YSn2Pb (P4/mmm)

This crystal was built from LaPb3 (Pm-3m) by replacing 66.7% of the Pb by Sn in an ordered pattern, then replacing La by Y.

How was it computed?
PBE: plane-wave DFT (VASP), gave the structure
PET-OMat-S: machine-learned potential, relaxed for itself

Computing times, on virtual CPUs of a shared server
Method | k-points | One run
PBE (VASP) | 8×8×8 | 82 s on 1 CPU
PET-OMat-S | n/a | under 1 s on 1 CPU
One run is the wall time to compute the 4-atom cell from scratch, at fixed geometry with those k-points, plus any analysis of its bands, orbitals and charges, which differs between methods.

The density of states is a broadened average over interpolated bands, and can be 20% or more from the value at the Fermi level itself. In a related crystal, the mean Fermi velocity still moved on a denser k-mesh. The Fermi velocity is from interpolated bands, which at times puts it 10 to 20% too low.

Where are the atoms?
data_YSn2Pb
_symmetry_space_group_name_H-M 'P4/mmm'
_symmetry_Int_Tables_number 123
_cell_length_a 4.828
_cell_length_b 4.828
_cell_length_c 4.706
_cell_angle_alpha 90
_cell_angle_beta 90
_cell_angle_gamma 90
loop_
_atom_site_label
_atom_site_fract_x
_atom_site_fract_y
_atom_site_fract_z
Y1 0 0 0
Sn1 0 0.5 0.5
Pb1 0.5 0.5 0

What does the calculation predict?
Formation energy (eV/atom): PBE gives −0.380, PET-OMat-S gives −0.389
Volume per atom (Å³): PBE gives 27.43, PET-OMat-S gives 27.33
Bulk modulus (GPa): PET-OMat-S gives 52
Density of states at E_F (states/eV per atom): PBE gives 0.52
Shear modulus (GPa): PET-OMat-S gives 17
Highest phonon at Γ (cm⁻¹): PET-OMat-S gives 132
Mean Fermi velocity (10⁵ m/s): PBE gives 6.1

It has no band gap in PBE, and the states at the Fermi level are mainly Sn p and Y d. Local-orbital LDA in the program CP2K disagrees on the volume per atom, giving 25.04 Å³.

What is known of its stability?
At 0 K, local-orbital LDA in the program CP2K finds no imaginary vibration at the zone centre.